Relaxed structures: Al2B4N5P

Biaxial strain was applied to Al2B4N5P in the (001) plane. Positive strain is tensile. Indices refer to the conventional cell of the ordered crystal (Cm). The atoms and the rest of the lattice relaxed, so that the only stress is the imposed one.

Al2B4N5P (Cm), -0.8% biaxial strain in the (001) plane, relaxed in rev-vdW-DF2 (VASP):
{"group": "Cm", "cell": {"a": 14.078, "b": 2.797, "c": 9.41, "beta": 130.31}, "sites": [["Al", "2a", 0.2437, 0.5, 0.0906], ["Al", "2a", 0.496, 0.5, 0.937], ["B", "2a", 0.0534, 0, 0.515], ["B", "2a", 0.2435, 0.5, 0.6165], ["B", "2a", 0.3149, 0, 0.9117], ["B", "2a", 0.3403, 0, 0.5047], ["N", "2a", 0.0885, 0.5, 0.0117], ["N", "2a", 0.1058, 0.5, 0.5372], ["N", "2a", 0.2751, 0, 0.5696], ["N", "2a", 0.2883, 0, 0.0271], ["N", "2a", 0.3317, 0.5, 0.8449], ["P", "2a", 0.3855, 0.5, 0.4338]]}

Al2B4N5P (Cm), +0.8% biaxial strain in the (001) plane, relaxed in rev-vdW-DF2 (VASP):
{"group": "Cm", "cell": {"a": 13.926, "b": 2.842, "c": 9.24, "beta": 129.99}, "sites": [["Al", "2a", 0.2423, 0.5, 0.3982], ["Al", "2a", 0.4981, 0.5, 0.0596], ["B", "2a", 0.0538, 0, 0.5888], ["B", "2a", 0.2394, 0.5, 0.8682], ["B", "2a", 0.3195, 0, 0.7221], ["B", "2a", 0.3403, 0, 0.1728], ["N", "2a", 0.0879, 0.5, 0.1706], ["N", "2a", 0.1041, 0.5, 0.672], ["N", "2a", 0.2685, 0, 0.9766], ["N", "2a", 0.2862, 0, 0.5477], ["N", "2a", 0.3369, 0.5, 0.823], ["P", "2a", 0.3898, 0.5, 0.3338]]}

Al2B4N5P (Cm), +1.6% biaxial strain in the (001) plane, relaxed in rev-vdW-DF2 (VASP):
{"group": "Cm", "cell": {"a": 13.675, "b": 2.865, "c": 9.145, "beta": 128.83}, "sites": [["Al", "2a", 0.2403, 0.5, 0.3969], ["Al", "2a", 0.4991, 0.5, 0.0594], ["B", "2a", 0.0547, 0, 0.5898], ["B", "2a", 0.2383, 0.5, 0.8688], ["B", "2a", 0.3204, 0, 0.7223], ["B", "2a", 0.3414, 0, 0.1733], ["N", "2a", 0.0875, 0.5, 0.1698], ["N", "2a", 0.1041, 0.5, 0.6732], ["N", "2a", 0.2667, 0, 0.977], ["N", "2a", 0.2825, 0, 0.5446], ["N", "2a", 0.3389, 0.5, 0.8242], ["P", "2a", 0.3928, 0.5, 0.3341]]}

Al2B4N5P (Cm), +1.6% biaxial strain in the (001) plane, other dimensions held, relaxed in rev-vdW-DF2 (VASP):
{"group": "Cm", "cell": {"a": 14.212, "b": 2.865, "c": 9.391, "beta": 130.52}, "sites": [["Al", "2a", 0.2409, 0.5, 0.3983], ["Al", "2a", 0.4981, 0.5, 0.0589], ["B", "2a", 0.0546, 0, 0.5893], ["B", "2a", 0.2416, 0.5, 0.8687], ["B", "2a", 0.3181, 0, 0.7205], ["B", "2a", 0.3404, 0, 0.1732], ["N", "2a", 0.0868, 0.5, 0.1705], ["N", "2a", 0.1059, 0.5, 0.6727], ["N", "2a", 0.2717, 0, 0.9783], ["N", "2a", 0.2839, 0, 0.5468], ["N", "2a", 0.3367, 0.5, 0.8225], ["P", "2a", 0.3879, 0.5, 0.3338]]}
